Relaxed structures: PdCu2In

In PdCu2In, every Pd atom was replaced by Co, Rh or Pt. Each began in the structure of PdCu2In, and the atoms and the lattice relaxed within its symmetry.

PdCu2In (P4/mmm), relaxed in LDA (VASP):
{"group": "P4/mmm", "cell": {"a": 3.853, "c": 3.741}, "sites": [["Cu", "2e", 0, 0.5, 0.5], ["In", "1c", 0.5, 0.5, 0], ["Pd", "1a", 0, 0, 0]]}

PdCu2In (P4/mmm), relaxed in SCAN (VASP):
{"group": "P4/mmm", "cell": {"a": 3.908, "c": 3.763}, "sites": [["Cu", "2e", 0, 0.5, 0.5], ["In", "1c", 0.5, 0.5, 0], ["Pd", "1a", 0, 0, 0]]}

CoCu2In (P4/mmm), relaxed in r2SCAN (our DFT code) (doubtful: the run may have ended in a false, metastable or unconverged electronic or spin state):
{"group": "P4/mmm", "cell": {"a": 3.676, "c": 3.903}, "sites": [["Co", "1a", 0, 0, 0], ["Cu", "2e", 0, 0.5, 0.5], ["In", "1c", 0.5, 0.5, 0]]}

CoCu2In (P4/mmm), relaxed in PBEsol (our DFT code):
{"group": "P4/mmm", "cell": {"a": 3.664, "c": 3.877}, "sites": [["Co", "1a", 0, 0, 0], ["Cu", "2e", 0, 0.5, 0.5], ["In", "1c", 0.5, 0.5, 0]]}

CoCu2In (P4/mmm), relaxed in LDA (VASP):
{"group": "P4/mmm", "cell": {"a": 3.624, "c": 3.844}, "sites": [["Co", "1a", 0, 0, 0], ["Cu", "2e", 0, 0.5, 0.5], ["In", "1c", 0.5, 0.5, 0]]}

CoCu2In (P4/mmm), relaxed in SCAN (VASP) (doubtful: the run may have ended in a false, metastable or unconverged electronic or spin state):
{"group": "P4/mmm", "cell": {"a": 3.666, "c": 3.891}, "sites": [["Co", "1a", 0, 0, 0], ["Cu", "2e", 0, 0.5, 0.5], ["In", "1c", 0.5, 0.5, 0]]}

RhCu2In (P4/mmm), relaxed in LDA (VASP):
{"group": "P4/mmm", "cell": {"a": 3.753, "c": 3.86}, "sites": [["Cu", "2e", 0, 0.5, 0.5], ["In", "1c", 0.5, 0.5, 0], ["Rh", "1a", 0, 0, 0]]}

RhCu2In (P4/mmm), relaxed in SCAN (VASP):
{"group": "P4/mmm", "cell": {"a": 3.781, "c": 3.921}, "sites": [["Cu", "2e", 0, 0.5, 0.5], ["In", "1c", 0.5, 0.5, 0], ["Rh", "1a", 0, 0, 0]]}

PtCu2In (P4/mmm), relaxed in PBEsol (our DFT code):
{"group": "P4/mmm", "cell": {"a": 3.91, "c": 3.765}, "sites": [["Cu", "2e", 0, 0.5, 0.5], ["In", "1c", 0.5, 0.5, 0], ["Pt", "1a", 0, 0, 0]]}

PtCu2In (P4/mmm), relaxed in LDA (VASP):
{"group": "P4/mmm", "cell": {"a": 3.886, "c": 3.718}, "sites": [["Cu", "2e", 0, 0.5, 0.5], ["In", "1c", 0.5, 0.5, 0], ["Pt", "1a", 0, 0, 0]]}

PtCu2In (P4/mmm), relaxed in SCAN (VASP):
{"group": "P4/mmm", "cell": {"a": 3.896, "c": 3.766}, "sites": [["Cu", "2e", 0, 0.5, 0.5], ["In", "1c", 0.5, 0.5, 0], ["Pt", "1a", 0, 0, 0]]}

CoCu2In (P4/mmm), held on the lattice of PdCu2In, spin-polarized, relaxed in r2SCAN (our DFT code):
{"group": "P4/mmm", "cell": {"a": 3.899, "c": 3.828}, "sites": [["Co", "1a", 0, 0, 0], ["Cu", "2e", 0, 0.5, 0.5], ["In", "1c", 0.5, 0.5, 0]]}

CoCu2In (P4/mmm), held on the lattice of PdCu2In, spin-polarized, relaxed in PBEsol (our DFT code):
{"group": "P4/mmm", "cell": {"a": 3.882, "c": 3.794}, "sites": [["Co", "1a", 0, 0, 0], ["Cu", "2e", 0, 0.5, 0.5], ["In", "1c", 0.5, 0.5, 0]]}

CoCu2In (P4/mmm), held on the lattice of PdCu2In, spin-polarized, relaxed in LDA (VASP):
{"group": "P4/mmm", "cell": {"a": 3.853, "c": 3.741}, "sites": [["Co", "1a", 0, 0, 0], ["Cu", "2e", 0, 0.5, 0.5], ["In", "1c", 0.5, 0.5, 0]]}

CoCu2In (P4/mmm), held on the lattice of PdCu2In, spin-polarized, relaxed in SCAN (VASP):
{"group": "P4/mmm", "cell": {"a": 3.908, "c": 3.763}, "sites": [["Co", "1a", 0, 0, 0], ["Cu", "2e", 0, 0.5, 0.5], ["In", "1c", 0.5, 0.5, 0]]}
